Relaxed structures: ScIn3O6

In ScIn3O6, every Sc atom was replaced by Al, Ga or Y. Each began in the structure of ScIn3O6, and the atoms and the lattice relaxed within its symmetry.

YIn3O6 (R3), relaxed in PBEsol (VASP):
{"group": "R3", "cell": {"a": 5.571, "c": 14.709}, "sites": [["In", "3a", 0, 0, 0.3555], ["In", "3a", 0, 0, 0.6443], ["In", "3a", 0, 0, 0.8576], ["O", "9b", 0.0348, 0.6683, 0.9179], ["O", "9b", 0.0488, 0.3682, 0.4165], ["Y", "3a", 0, 0, 0.1393]]}

GaIn3O6 (R3), held on the lattice of ScIn3O6, relaxed in PBEsol (VASP):
{"group": "R3", "cell": {"a": 5.464, "c": 14.504}, "sites": [["Ga", "3a", 0, 0, 0.1476], ["In", "3a", 0, 0, 0.3604], ["In", "3a", 0, 0, 0.6422], ["In", "3a", 0, 0, 0.8567], ["O", "9b", 0.0064, 0.717, 0.2462], ["O", "9b", 0.0108, 0.3718, 0.4182]]}
